Relaxed structures: Cu3Al2

Films of Cu3Al2 with (10-11) faces were cut to different thicknesses. Each has the bulk's composition, and bare surfaces. Indices refer to the conventional cell of the ordered crystal (R-3m). On the cubic axes of the simpler crystal in which Al and Cu aren't told apart, (10-11) is of the type {733}. The in-plane lattice was held at the bulk's, and all atoms relaxed.

Cu3Al2 (R-3m), relaxed in PBEsol (Quantum ESPRESSO):
{"group": "R-3m", "cell": {"a": 2.7, "c": 30.859}, "sites": [["Al", "6c", 0, 0, 0.2046], ["Cu", "3a", 0, 0, 0], ["Cu", "6c", 0, 0, 0.3971]]}

Cu3Al2 (R-3m), relaxed in AM05 (SIESTA):
{"group": "R-3m", "cell": {"a": 2.688, "c": 31.086}, "sites": [["Al", "6c", 0, 0, 0.2043], ["Cu", "3a", 0, 0, 0], ["Cu", "6c", 0, 0, 0.3967]]}

The (10-11) surface of Cu3Al2 (R-3m), 4.7 Å film, relaxed in r2SCAN (VASP):
10
Lattice="10.4471 0.0074 0 -0.3521 2.682 0 0 0 17.1878" pbc="T T F"
Al 3.714 0.488 6.782
Cu 8.175 2.437 6.82
Cu 10.223 1.342 7.59
Al 5.84 2.131 7.76
Cu 1.86 0.244 8.382
Cu 7.88 1.034 8.806
Al 3.548 1.83 9.427
Cu 9.612 2.626 9.598
Al 6.026 0.791 10.406
Cu 1.213 1.523 10.368

The (10-11) surface of Cu3Al2 (R-3m), 4.7 Å film, relaxed in PBEsol (Quantum ESPRESSO):
10
Lattice="10.4034 0.004 0 -0.3515 2.6774 0 0 0 17.1878" pbc="T T F"
Al 3.664 0.481 6.77
Cu 8.146 2.431 6.808
Cu 10.184 1.337 7.589
Al 5.813 2.125 7.735
Cu 1.849 0.243 8.4
Cu 7.85 1.031 8.788
Al 3.534 1.826 9.453
Cu 9.567 2.618 9.598
Al 6.034 0.792 10.418
Cu 1.201 1.519 10.379

The (10-11) surface of Cu3Al2 (R-3m), 4.7 Å film, relaxed in AM05 (SIESTA):
10
Lattice="10.4778 0.0199 0 -0.3499 2.6653 0 0 0 17.1878" pbc="T T F"
Cu 8.182 2.43 6.748
Al 3.662 0.481 6.779
Cu 10.238 1.344 7.58
Al 5.827 2.121 7.725
Cu 1.825 0.24 8.437
Cu 7.945 1.043 8.751
Al 3.593 1.827 9.463
Cu 9.66 2.624 9.608
Al 6.108 0.802 10.409
Cu 1.238 1.518 10.44

The (10-11) surface of Cu3Al2 (R-3m), 7.0 Å film, relaxed in r2SCAN (VASP):
15
Lattice="10.4471 0.0074 0 -0.3521 2.682 0 0 0 19.5223" pbc="T T F"
Al 3.708 0.487 6.779
Cu 8.175 2.437 6.861
Cu 10.199 1.339 7.681
Al 5.827 2.129 7.771
Cu 1.812 0.238 8.486
Cu 7.923 1.04 8.859
Al 3.552 1.83 9.259
Cu 9.741 2.643 9.761
Al 5.835 0.766 10.263
Cu 1.464 1.556 10.663
Cu 7.575 2.359 11.037
Al 3.56 0.467 11.751
Cu 9.635 1.265 11.841
Cu 1.212 0.159 12.661
Al 5.679 2.11 12.743

The (10-11) surface of Cu3Al2 (R-3m), 7.0 Å film, relaxed in PBEsol (Quantum ESPRESSO):
15
Lattice="10.4034 0.004 0 -0.3515 2.6774 0 0 0 19.5223" pbc="T T F"
Al 3.65 0.479 6.757
Cu 8.147 2.431 6.873
Cu 10.161 1.334 7.685
Al 5.807 2.124 7.746
Cu 1.803 0.237 8.485
Cu 7.894 1.036 8.867
Al 3.535 1.826 9.256
Cu 9.699 2.635 9.761
Al 5.812 0.763 10.266
Cu 1.453 1.552 10.655
Cu 7.544 2.352 11.037
Al 3.54 0.465 11.776
Cu 9.589 1.259 11.837
Cu 1.2 0.158 12.65
Al 5.697 2.11 12.765

The (10-11) surface of Cu3Al2 (R-3m), 7.0 Å film, relaxed in AM05 (SIESTA):
15
Lattice="10.4778 0.0199 0 -0.3499 2.6653 0 0 0 19.5223" pbc="T T F"
Al 3.667 0.481 6.767
Cu 8.185 2.43 6.854
Cu 10.224 1.342 7.684
Al 5.831 2.121 7.756
Cu 1.794 0.236 8.507
Cu 7.977 1.047 8.866
Al 3.566 1.824 9.272
Cu 9.773 2.639 9.761
Al 5.852 0.768 10.25
Cu 1.44 1.545 10.656
Cu 7.623 2.356 11.016
Al 3.587 0.471 11.766
Cu 9.672 1.27 11.838
Cu 1.232 0.162 12.668
Al 5.751 2.111 12.755

The (10-11) surface of Cu3Al2 (R-3m), 9.3 Å film, relaxed in r2SCAN (VASP):
20
Lattice="10.4471 0.0074 0 -0.3521 2.682 0 0 0 21.8567" pbc="T T F"
Al 3.763 0.494 6.78
Cu 8.201 2.441 6.882
Al 5.875 2.135 7.686
Cu 10.195 1.338 7.759
Cu 1.82 0.239 8.481
Cu 7.948 1.043 8.915
Al 3.552 1.83 9.236
Cu 9.756 2.645 9.852
Al 5.865 0.77 10.228
Cu 1.43 1.552 10.722
Cu 7.604 2.362 11.135
Al 3.521 0.462 11.629
Cu 9.725 1.277 12.005
Al 5.482 2.084 12.621
Cu 1.438 0.189 12.942
Cu 7.566 0.993 13.376
Cu 9.286 2.583 14.097
Al 3.159 1.779 14.171
Cu 0.833 1.473 14.975
Al 5.623 0.738 15.077

The (10-11) surface of Cu3Al2 (R-3m), 9.3 Å film, relaxed in PBEsol (Quantum ESPRESSO):
20
Lattice="10.4034 0.004 0 -0.3515 2.6774 0 0 0 21.8567" pbc="T T F"
Al 3.714 0.488 6.751
Cu 8.182 2.436 6.891
Al 5.865 2.132 7.647
Cu 10.165 1.334 7.772
Cu 1.82 0.239 8.484
Cu 7.929 1.041 8.922
Al 3.544 1.827 9.234
Cu 9.718 2.638 9.856
Al 5.85 0.768 10.22
Cu 1.421 1.548 10.718
Cu 7.573 2.356 11.139
Al 3.496 0.459 11.637
Cu 9.68 1.271 12
Al 5.45 2.077 12.623
Cu 1.418 0.186 12.934
Cu 7.527 0.988 13.373
Cu 9.233 2.574 14.085
Al 3.13 1.773 14.21
Cu 0.812 1.468 14.966
Al 5.632 0.739 15.106

The (10-11) surface of Cu3Al2 (R-3m), 9.3 Å film, relaxed in AM05 (SIESTA):
20
Lattice="10.4778 0.0199 0 -0.3499 2.6653 0 0 0 21.8567" pbc="T T F"
Al 3.723 0.489 6.759
Cu 8.215 2.434 6.906
Al 5.879 2.127 7.692
Cu 10.227 1.343 7.779
Cu 1.811 0.238 8.519
Cu 8.001 1.05 8.948
Al 3.58 1.826 9.242
Cu 9.787 2.641 9.859
Al 5.888 0.773 10.231
Cu 1.413 1.541 10.718
Cu 7.652 2.36 11.138
Al 3.527 0.463 11.626
Cu 9.755 1.281 11.997
Al 5.486 2.076 12.615
Cu 1.414 0.186 12.909
Cu 7.604 0.998 13.338
Cu 9.316 2.579 14.078
Al 3.186 1.774 14.165
Cu 0.85 1.467 14.95
Al 5.692 0.747 15.098
